Computed properties of Cd4Rh2HgSi (R3m)

Cd4Rh2HgSi was built from Li4Rh2HgSi (R3m; itself made from Li2RhGa by substitution) by replacing Li by Cd.

Structure relaxed by LDA in the program VASP. Relaxed separately: the machine-learned potential PET-OMAD-S.

Computing times, on virtual CPUs of a shared server
Method | k-points | One run
LDA (VASP) | 10×10×10 | 4.8 min on 2 CPUs
r2SCAN (VASP) | 10×10×10 | 4.8 min on 8 CPUs
PET-OMAD-S | n/a | under 1 s on 1 CPU
One run is the wall time to compute the 8-atom cell from scratch, at fixed geometry with those k-points, plus any analysis of its bands, orbitals and charges, which differs between methods.

An atom moved by 1.1 Å as the cell relaxed, so its bonds may not be those that it was built with. The cell's proportions changed by 30% as it relaxed. A machine-learned potential finds that this structure, once disturbed, distorts and gains at least 63 meV per atom. The density of states is a broadened average over interpolated bands, and can be 20% or more from the value at the Fermi level itself.

data_Cd4Rh2HgSi
_symmetry_space_group_name_H-M 'R3m'
_symmetry_Int_Tables_number 160
_cell_length_a 4.29
_cell_length_b 4.29
_cell_length_c 28.019
_cell_angle_alpha 90
_cell_angle_beta 90
_cell_angle_gamma 120
loop_
_atom_site_label
_atom_site_fract_x
_atom_site_fract_y
_atom_site_fract_z
Cd1 0 0 0.2501
Cd2 0 0 0.6474
Cd3 0 0 0.7547
Cd4 0 0 0.143
Si1 0 0 0.8597
Rh1 0 0 0.9415
Rh2 0 0 0.5366
Hg1 0 0 0.3669

Method | Formation energy (eV/atom) | Volume per atom (Å³) | Bulk modulus (GPa) | Density of states at E_F (states/eV per atom)
LDA | −0.042 | 18.60 | n/a | 0.38
PET-OMAD-S | −0.053 | 19.17 | 73 | n/a

It has no band gap in LDA.

At 0 K, PET-OMAD-S finds a vibration that is very soft or unstable.